Relaxed structures: Co2Ag3Al3

Films of Co2Ag3Al3 with (010) faces were cut to different thicknesses. Each has the bulk's composition, and bare surfaces. Indices refer to the conventional cell of the ordered crystal (Cm). The in-plane lattice was held at the bulk's, and all atoms relaxed.

Co2Ag3Al3 (Cm), spin-polarized, relaxed in r2SCAN (doubtful):
{"group": "Cm", "cell": {"a": 18.123, "b": 2.956, "c": 4.414, "beta": 102.26}, "sites": [["Ag", "2a", 0.1334, 0, 0.6366], ["Ag", "2a", 0.2374, 0, 0.2303], ["Ag", "2a", 0.3753, 0.5, 0.3739], ["Al", "2a", 0.0022, 0.5, 0.5102], ["Al", "2a", 0.1071, 0.5, 0.1105], ["Al", "2a", 0.3823, 0, 0.8828], ["Co", "2a", 0.2675, 0.5, 0.7557], ["Co", "2a", 0.4948, 0.5, 0.9999]]}

The (010) surface of Co2Ag3Al3 (Cm), 4.3 Å film, spin-polarized, relaxed in PBEsol:
24
Lattice="17.7059 0.0286 0 -0.0601 4.4018 0 0 0 15.8609" pbc="T T F"
Ag 13.377 2.571 6.272
Ag 11.034 4.307 6.402
Al 15.189 0.416 6.51
Al 17.622 2.253 6.497
Ag 6.385 4.212 6.501
Al 1.514 4.251 6.509
Co 4.896 1.988 6.874
Co 9.284 2.091 6.855
Co 13.27 0.341 7.93
Co 17.281 0.319 7.93
Ag 2.286 1.955 7.93
Al 7.071 2.031 7.93
Al 11.477 2.1 7.93
Ag 15.526 2.63 7.93
Ag 3.841 4.172 7.93
Al 8.837 4.283 7.93
Co 4.896 1.988 8.987
Co 9.284 2.091 9.006
Al 15.189 0.416 9.35
Al 17.622 2.253 9.364
Ag 6.385 4.212 9.36
Al 1.514 4.251 9.351
Ag 11.034 4.307 9.459
Ag 13.377 2.571 9.589

The (010) surface of Co2Ag3Al3 (Cm), 4.3 Å film, spin-polarized, relaxed in r2SCAN (doubtful):
24
Lattice="17.7204 -0.15 0 -0.1045 4.4134 0 0 0 15.8609" pbc="T T F"
Ag 13.267 2.13 6.296
Ag 11.045 4.158 6.382
Al 15.359 0.29 6.46
Al 17.624 2.096 6.513
Al 1.585 4.244 6.475
Ag 6.397 4.277 6.471
Co 4.799 2.028 6.708
Co 9.118 2.124 6.805
Co 13.382 -0.032 7.93
Co 17.414 0.081 7.93
Al 11.264 1.936 7.93
Ag 2.254 1.961 7.93
Al 6.949 2.073 7.93
Ag 15.459 2.518 7.93
Ag 3.879 4.206 7.93
Al 8.771 4.326 7.93
Co 9.118 2.124 9.056
Co 4.799 2.028 9.153
Al 17.624 2.096 9.348
Al 15.359 0.29 9.401
Al 1.585 4.244 9.386
Ag 6.397 4.277 9.39
Ag 11.045 4.158 9.479
Ag 13.267 2.13 9.565

The (010) surface of Co2Ag3Al3 (Cm), 5.7 Å film, spin-polarized, relaxed in PBEsol:
32
Lattice="17.7059 0.0286 0 -0.0601 4.4018 0 0 0 17.2914" pbc="T T F"
Ag 6.08 4.407 5.552
Ag 11.558 0.049 6.283
Al 7.507 2.217 6.275
Co 9.835 2.242 6.293
Ag 2.35 2.185 6.436
Al 0.982 4.375 6.581
Al 9.111 0.034 6.963
Co 5.277 2.208 7.061
Ag 3.799 4.399 7.101
Ag 13.345 2.228 7.199
Al 17.617 2.198 7.597
Al 14.914 4.421 7.875
Ag 6.622 4.411 8.201
Al 10.971 2.262 8.251
Co 12.635 0.02 8.547
Co 17.329 4.405 8.627
Co 3.753 2.207 8.744
Co 8.506 2.19 8.664
Al 2.148 0.047 9.04
Ag 15.505 2.224 9.091
Al 6.091 2.206 9.417
Al 8.734 4.385 9.694
Ag 4.522 0.012 10.092
Ag 12.682 2.212 10.19
Co 14.1 4.424 10.231
Al 0.228 2.22 10.328
Al 9.865 2.188 10.711
Ag 11.173 4.4 10.855
Co 1.012 0.026 10.998
Al 16.39 0.03 11.016
Ag 2.675 2.235 11.009
Ag 14.963 2.221 11.739

The (010) surface of Co2Ag3Al3 (Cm), 7.2 Å film, spin-polarized, relaxed in PBEsol:
40
Lattice="17.7059 0.0286 0 -0.0601 4.4018 0 0 0 18.7218" pbc="T T F"
Ag 11.041 0.162 6.276
Ag 13.203 1.961 6.255
Ag 6.639 0.067 6.515
Al 15.057 4.359 6.452
Al 1.602 4.394 6.624
Al 0.06 2.176 6.675
Co 9.111 2.305 6.749
Co 5.036 2.242 7.075
Ag 15.456 2.178 7.727
Al 8.964 0.114 7.842
Al 11.168 2.433 7.805
Ag 4.039 0.025 7.866
Ag 2.44 2.204 7.93
Co 13.2 4.124 7.879
Co 17.179 4.405 7.853
Al 7.163 2.278 7.978
Ag 6.468 0.06 9.361
Ag 11.071 0.215 9.361
Ag 13.234 1.933 9.361
Co 4.956 2.236 9.361
Al 17.507 2.202 9.361
Co 9.177 2.395 9.361
Al 15.169 4.336 9.361
Al 1.467 4.394 9.361
Al 7.163 2.278 10.744
Ag 2.44 2.204 10.791
Co 13.2 4.124 10.842
Ag 4.039 0.025 10.856
Al 8.964 0.114 10.88
Al 11.168 2.433 10.917
Co 17.179 4.405 10.869
Ag 15.456 2.178 10.995
Co 5.036 2.242 11.646
Al 0.06 2.176 12.047
Co 9.111 2.305 11.973
Al 1.602 4.394 12.098
Ag 6.639 0.067 12.207
Al 15.057 4.359 12.27
Ag 11.041 0.162 12.445
Ag 13.203 1.961 12.467

The (010) surface of Co2Ag3Al3 (Cm), 7.2 Å film, spin-polarized, relaxed in r2SCAN (doubtful):
40
Lattice="17.7204 -0.15 0 -0.1045 4.4134 0 0 0 18.7218" pbc="T T F"
Ag 13.175 2.433 6.156
Ag 11.059 0.277 6.254
Al 15.409 -0.078 6.378
Al 1.643 4.103 6.53
Ag 6.576 4.13 6.471
Al -0.031 2.119 6.588
Co 8.962 2.248 6.748
Co 4.88 1.882 6.84
Co 13.37 0.162 7.711
Ag 15.429 2.123 7.747
Al 11.096 2.462 7.751
Co 17.407 -0.122 7.873
Al 8.957 0.053 7.888
Ag 2.308 1.832 7.876
Ag 3.946 4.072 7.853
Al 6.973 1.984 7.988
Al 15.343 -0.08 9.361
Ag 11.202 0.246 9.361
Co 4.769 1.877 9.361
Al 17.539 1.957 9.361
Co 9.092 2.358 9.361
Ag 13.167 2.379 9.361
Al 1.582 4.114 9.361
Ag 6.377 4.152 9.361
Al 6.973 1.984 10.734
Co 17.407 -0.122 10.849
Al 8.957 0.053 10.834
Ag 2.308 1.832 10.846
Ag 3.946 4.072 10.868
Co 13.37 0.162 11.011
Ag 15.429 2.123 10.974
Al 11.096 2.462 10.97
Co 4.88 1.882 11.882
Co 8.962 2.248 11.974
Al -0.031 2.119 12.134
Al 1.643 4.103 12.192
Al 15.409 -0.078 12.344
Ag 6.576 4.13 12.251
Ag 11.059 0.277 12.468
Ag 13.175 2.433 12.566
